C8H21NO4Te (P-1)

C8H21NO4Te was derived from C8H21NO4S (P-1) by replacing S by Te.

The geometry is from rVV10 (our DFT code, 420 eV cutoff) under symmetry constraints. Single-point runs followed with the hybrid HSE06+D3(BJ) (our DFT code).

Computing times, on virtual CPUs of a shared AMD EPYC server
Method | k-points | One run
rVV10 (our DFT code) | 3×3×3 | 88 s on 2 CPUs
r2SCAN+D3(BJ) (VASP) | 3×3×3 | not given
HSE06+D3(BJ) (our DFT code) | 2×2×2 | 98 s on 2 CPUs
HISS+SOC (our DFT code) | 2×2×2 | 3.4 min on 8 CPUs
One run is the wall time to compute the 70-atom cell from scratch, at fixed geometry with those k-points, plus any analysis of its bands, orbitals and charges, which differs between methods.

Spin-orbit coupling is left out of the properties listed below, though the crystal holds Te. The formation energy's elemental references include diamond-cubic C.

Method | Band gap (eV) | Formation energy (eV/atom) | Volume per atom (Å³)
rVV10 | 2.84 | −0.355 | 8.62
HSE06+D3(BJ) | 4.71 | n/a | n/a

In rVV10 the gap is indirect; the valence edge is mainly O p. MN12-L in the program VASP has no result, as it failed a test of convergence.

The crystal is triclinic (P-1). Its primitive cell in extended XYZ format, in Å:
70
Lattice="8.4816 -0.0801 -0.0427 2.0633 8.496 0.2042 -0.0407 4.6429 8.4719" pbc="T T T"
H 5.851 8.566 1.86
H 4.653 4.493 6.773
H 7.36 6.151 8.363
H 3.144 6.907 0.271
H 8.429 7.457 8.491
H 2.076 5.602 0.142
H 5.579 2.652 0.727
H 4.925 10.407 7.906
H 6.529 4.169 0.826
H 3.976 8.89 7.808
H 4.973 2.577 3.087
H 5.531 10.481 5.546
H 5.751 4.166 3.323
H 4.754 8.893 5.31
H 6.193 2.811 4.365
H 4.312 10.248 4.268
H 8.952 7.279 6.102
H 1.553 5.779 2.531
H 7.134 8.787 6.99
H 3.371 4.272 1.644
H 5.974 7.427 6.815
H 4.531 5.631 1.818
H 7.178 1.608 2.375
H 3.326 11.451 6.258
H 6.619 5.398 5.386
H 3.885 7.661 3.247
H 7.927 5.026 6.543
H 2.578 8.033 2.09
H 8.294 5.224 4.827
H 2.21 7.834 3.806
H 7.764 8.945 4.634
H 2.74 4.113 3.999
H 6.569 7.7 4.2
H 3.935 5.358 4.433
H 8.261 7.504 3.718
H 2.244 5.555 4.915
H 8.215 4.496 2.635
H 2.289 8.563 5.998
H 0.704 3.206 2.108
H 9.801 9.853 6.525
H 8.628 3.181 3.752
H 1.876 9.878 4.882
C 6.568 3.078 0.936
C 3.936 9.981 7.697
C 5.92 3.078 3.335
C 4.584 9.981 5.298
C 7.896 7.107 5.831
C 2.608 5.951 2.802
C 7.031 7.695 6.952
C 3.473 5.364 1.682
C 7.035 2.702 2.347
C 3.469 10.357 6.287
C 7.669 5.602 5.645
C 2.836 7.456 2.988
C 7.608 7.864 4.526
C 2.897 5.195 4.108
C 8.346 3.407 2.716
C 2.158 9.651 5.917
N 7.429 7.198 8.32
N 3.075 5.861 0.314
O 1.875 2.955 0.1
O 8.629 10.104 8.533
O 1.452 4.646 7.91
O 9.052 8.412 0.723
O 3.356 0.987 1.716
O 7.149 12.072 6.918
O 4.144 6.008 7.31
O 6.361 7.051 1.324
Te 2.64 5.959 8.391
Te 7.864 7.099 0.243